Relaxed structures: MoN

In MoN, one Mo atom in 16 (site 2 of 2) was replaced by Ta, Pt or Au. All runs used one cell of 32 atoms, in which the atoms and the lattice relaxed.

Ta substituting for Mo (site 2 of 2) in MoN (P63/mmc), 1 in 16, relaxed in r2SCAN:
{"group": "P-6m2", "cell": {"a": 5.701, "c": 11.411}, "sites": [["Mo", "1b", 0, 0, 0.5], ["Mo", "2g", 0, 0, 0.2509], ["Mo", "3j", 0.5006, 0.0013, 0], ["Mo", "3k", 0.0002, 0.5001, 0.5], ["Mo", "6n", 0.0019, 0.5009, 0.2501], ["N", "2h", "1/3", "2/3", 0.3807], ["N", "2i", "2/3", "1/3", 0.1207], ["N", "6n", 0.1666, 0.3331, 0.1205], ["N", "6n", 0.3338, 0.1669, 0.3803], ["Ta", "1a", 0, 0, 0]]}

Ta substituting for Mo (site 2 of 2) in MoN (P63/mmc), 1 in 16, relaxed in PBEsol:
{"group": "P-6m2", "cell": {"a": 5.673, "c": 11.32}, "sites": [["Mo", "1b", 0, 0, 0.5], ["Mo", "2g", 0, 0, 0.2511], ["Mo", "3j", 0.5004, 0.0008, 0], ["Mo", "3k", 0.0002, 0.5001, 0.5], ["Mo", "6n", 0.0008, 0.5004, 0.2502], ["N", "2h", "1/3", "2/3", 0.3794], ["N", "2i", "2/3", "1/3", 0.1213], ["N", "6n", 0.1668, 0.3336, 0.1215], ["N", "6n", 0.3338, 0.1669, 0.3794], ["Ta", "1a", 0, 0, 0]]}

Ta substituting for Mo (site 2 of 2) in MoN (P63/mmc), 1 in 16, relaxed in HSE06:
{"group": "P-6m2", "cell": {"a": 5.66, "c": 11.33}, "sites": [["Mo", "1b", 0, 0, 0.5], ["Mo", "2g", 0, 0, 0.2509], ["Mo", "3j", 0.5007, 0.0015, 0], ["Mo", "3k", 0.0003, 0.5001, 0.5], ["Mo", "6n", 0.0029, 0.5014, 0.2501], ["N", "2h", "1/3", "2/3", 0.3812], ["N", "2i", "2/3", "1/3", 0.1202], ["N", "6n", 0.167, 0.334, 0.1205], ["N", "6n", 0.3339, 0.1669, 0.3809], ["Ta", "1a", 0, 0, 0]]}

Ta substituting for Mo (site 2 of 2) in MoN (P63/mmc), 1 in 16, relaxed in HSE12:
{"group": "P-6m2", "cell": {"a": 5.649, "c": 11.322}, "sites": [["Mo", "1b", 0, 0, 0.5], ["Mo", "2g", 0, 0, 0.2508], ["Mo", "3j", 0.5009, 0.0017, 0], ["Mo", "3k", 0.0004, 0.5002, 0.5], ["Mo", "6n", 0.004, 0.502, 0.25], ["N", "2h", "1/3", "2/3", 0.3818], ["N", "2i", "2/3", "1/3", 0.12], ["N", "6n", 0.1671, 0.3341, 0.1202], ["N", "6n", 0.3339, 0.167, 0.3814], ["Ta", "1a", 0, 0, 0]]}

Pt substituting for Mo (site 2 of 2) in MoN (P63/mmc), 1 in 16, relaxed in r2SCAN:
32
Lattice="5.7448 -0.0018 0 -2.874 4.9557 0 0 0 11.3948" pbc="T T T"
Mo 2.829 0.111 -0.001
Mo 1.52 2.515 -0.001
Mo 4.191 2.504 0
Mo -2.847 4.912 0.055
N -0.006 1.703 1.248
N 1.327 4.127 1.334
N -1.35 4.106 1.376
N 2.854 1.674 1.533
Mo 2.87 0.008 2.86
Mo -1.349 2.409 2.86
Mo 1.312 2.397 2.86
Pt 2.83 4.545 2.86
N 2.854 1.674 4.186
N -1.35 4.106 4.343
N 1.327 4.127 4.385
N -0.006 1.703 4.471
Mo 2.829 0.111 5.72
Mo 1.52 2.515 5.72
Mo 4.191 2.504 5.719
Mo -2.847 4.912 5.664
N 4.303 0.846 7.201
N 1.412 0.857 7.212
N -0.018 3.341 7.163
N 2.862 3.32 7.233
Mo -0.016 0.027 8.557
Mo 2.858 0.041 8.557
Mo -1.446 2.502 8.557
Mo 1.415 2.505 8.557
N 4.303 0.846 9.913
N 1.412 0.857 9.902
N 2.862 3.32 9.881
N -0.018 3.341 9.951

Au substituting for Mo (site 2 of 2) in MoN (P63/mmc), 1 in 16, relaxed in r2SCAN:
{"group": "P-6m2", "cell": {"a": 5.737, "c": 11.445}, "sites": [["Au", "1a", 0, 0, 0], ["Mo", "1b", 0, 0, 0.5], ["Mo", "2g", 0, 0, 0.2463], ["Mo", "3j", 0.0056, 0.5028, 0], ["Mo", "3k", 0.5, 0, 0.5], ["Mo", "6n", 0.5098, 0.0195, 0.2515], ["N", "2h", "1/3", "2/3", 0.3778], ["N", "2i", "2/3", "1/3", 0.1148], ["N", "6n", 0.1764, 0.3528, 0.14], ["N", "6n", 0.3341, 0.1671, 0.3836]]}

Au substituting for Mo (site 2 of 2) in MoN (P63/mmc), 1 in 16, relaxed in PBEsol:
{"group": "P-6m2", "cell": {"a": 5.701, "c": 11.364}, "sites": [["Au", "1a", 0, 0, 0], ["Mo", "1b", 0, 0, 0.5], ["Mo", "2g", 0, 0, 0.2467], ["Mo", "3j", 0.0052, 0.5026, 0], ["Mo", "3k", 0, 0.5, 0.5], ["Mo", "6n", 0.5078, 0.0156, 0.2517], ["N", "2h", "1/3", "2/3", 0.3776], ["N", "2i", "2/3", "1/3", 0.116], ["N", "6n", 0.1766, 0.3533, 0.1386], ["N", "6n", 0.3338, 0.1669, 0.3827]]}

Au substituting for Mo (site 2 of 2) in MoN (P63/mmc), 1 in 16, relaxed in HSE06:
{"group": "P-6m2", "cell": {"a": 5.692, "c": 11.371}, "sites": [["Au", "1a", 0, 0, 0], ["Mo", "1b", 0, 0, 0.5], ["Mo", "2g", 0, 0, 0.2466], ["Mo", "3j", 0.0051, 0.5025, 0], ["Mo", "3k", 0.5002, 0.0003, 0.5], ["Mo", "6n", 0.5098, 0.0197, 0.251], ["N", "2h", "1/3", "2/3", 0.3791], ["N", "2i", "2/3", "1/3", 0.1146], ["N", "6n", 0.1758, 0.3517, 0.1391], ["N", "6n", 0.3346, 0.1673, 0.3842]]}

Au substituting for Mo (site 2 of 2) in MoN (P63/mmc), 1 in 16, relaxed in HSE12:
{"group": "P-6m2", "cell": {"a": 5.681, "c": 11.362}, "sites": [["Au", "1a", 0, 0, 0], ["Mo", "1b", 0, 0, 0.5], ["Mo", "2g", 0, 0, 0.2468], ["Mo", "3j", 0.005, 0.5025, 0], ["Mo", "3k", 0.5001, 0.0002, 0.5], ["Mo", "6n", 0.5102, 0.0204, 0.2508], ["N", "2h", "1/3", "2/3", 0.3794], ["N", "2i", "2/3", "1/3", 0.1143], ["N", "6n", 0.1756, 0.3512, 0.139], ["N", "6n", 0.3349, 0.1674, 0.3846]]}
